Crystal record: Co3IrAl4 (Pmmm)

This crystal was built from Fe3IrAl4 (Pmmm) by replacing Fe by Co.

We optimised the atoms and lattice with plane-wave PBEsol, keeping the symmetry. For comparison we relaxed it with the hybrid HSE06 and the machine-learned potential MACE-MPA-0.

Computing times, on virtual CPUs of a shared AMD EPYC server
Method | k-points | One run
PBEsol | 13×9×5 | 33 s on 1 CPU
r2SCAN | 13×9×5 | 30 s on 1 CPU
HSE06 | 11×7×4 | 45 s on 4 CPUs
MACE-MPA-0 | n/a | under 1 s on 1 CPU
PBEsol+DMFT (w2dynamics) | 12×8×4 | not given
One run is the wall time to compute the 8-atom cell from scratch, at fixed geometry with those k-points, plus any analysis of its bands, orbitals and charges, which differs between methods. DMFT's k-points and times are for primitive cells, which can have fewer atoms, and one run covers its bands and all the iterations of its loop.

The properties listed below are for a state with no moment on Co. HSE06 tends to make a metal's bands too wide and its moments too large, so a GGA is often nearer to measurement. The density of states is a broadened average over interpolated bands, and can be 20% or more from the value at the Fermi level itself.

The crystal is orthorhombic (Pmmm). Its primitive cell in JSON:
{"lattice_angstrom": [[2.8937, 0.0, 0.0], [0.0, 4.0584, 0.0], [0.0, 0.0, 8.0853]], "species": ["Al", "Al", "Al", "Al", "Co", "Co", "Co", "Ir"], "fractional": [[0.5, 0.5, 0.0], [0.5, 0.5, 0.5], [0.5, 0.0, 0.2393], [0.5, 0.0, 0.7607], [0.0, 0.0, 0.0], [0.0, 0.5, 0.2463], [0.0, 0.5, 0.7537], [0.0, 0.0, 0.5]]}

Formation energy (eV/atom): PBEsol gives −0.683, HSE06 gives −0.623, MACE-MPA-0 gives −0.683
Volume per atom (Å³): PBEsol gives 11.87, HSE06 gives 11.76, MACE-MPA-0 gives 12.21
Bulk modulus (GPa): PBEsol gives 206, HSE06 gives 215, MACE-MPA-0 gives 205
Density of states at E_F (states/eV per atom): PBEsol gives 0.44, HSE06 gives 0.20
Shear modulus (GPa): PBEsol gives 121, HSE06 gives 148, MACE-MPA-0 gives 113

It has no band gap in PBEsol, and the states at the Fermi level are mainly Co d. It has none in HSE06 either. Dynamical mean-field theory (PBEsol+DMFT in w2dynamics; U = 7.3 eV and J = 0.88 eV on Co d) describes the paramagnet at 600 K. Such results depend on U and J. The paramagnet is a Fermi liquid. It has a mass enhancement of 1.4 and no large unscreened d moment.

At 0 K, PBEsol finds no imaginary vibration at the zone centre.